Computed properties of Co3Cu3In2Bi2 (Pmm2)

Co3Cu3In2Bi2 was modelled from Co3Ag3In2Bi2 (Pmm2; itself made from Ni3InSb by substitution) by replacing Ag by Cu.

We optimised the atoms and lattice with plane-wave PBEsol, keeping the symmetry. We then ran r2SCAN on the result. For comparison we relaxed it with the machine-learned potential PET-OMat-S.

Computing times, on virtual CPUs of a shared Intel Xeon (Granite Rapids) server
Method | k-points | One run
PBEsol | 7×6×4 | 2.1 min on 8 CPUs
r2SCAN | 7×6×4 | 6.8 min on 2 CPUs
PET-OMat-S | n/a | under 1 s on 1 CPU
One run is the wall time to compute the 10-atom cell from scratch, at fixed geometry with those k-points, plus any analysis of its bands, orbitals and charges, which differs between methods.

The density of states is a broadened average over interpolated bands, and can be 20% or more from the value at the Fermi level itself. Bulk Co3Cu3In2Bi2 was computed with parallel spins. At its relaxed geometry under PBEsol, the lower of two antiparallel starts ends within 15 meV per magnetic atom, so the true order is left open.

The crystal is orthorhombic (Pmm2). Its primitive cell in extended XYZ format, in Å:
10
Lattice="4.3389 0 0 0 5.1093 0 0 0 7.5648" pbc="T T T"
Co 0 1.217 5.048
Co 0 3.893 5.048
Co 2.169 2.555 3.712
Cu 0 2.555 0.044
Cu 2.169 1.23 1.27
Cu 2.169 3.879 1.27
In 0 0 7.449
In 2.169 0 3.918
Bi 2.169 2.555 6.182
Bi 0 2.555 2.623

At 0 K, PET-OMat-S finds it unstable against strain. In PBEsol it is unstable against its elements.

Method | Formation energy (eV/atom) | Spin moment per atom (μB) | Volume per atom (Å³) | Density of states at E_F (states/eV per atom)
PBEsol | 0.251 | 0.25 | 16.77 | 0.50
PET-OMat-S | 0.270 | n/a | 17.71 | n/a
r2SCAN | n/a | 0.29 | n/a | 0.42

It has no band gap in PBEsol, and the states at the Fermi level are mainly Co d.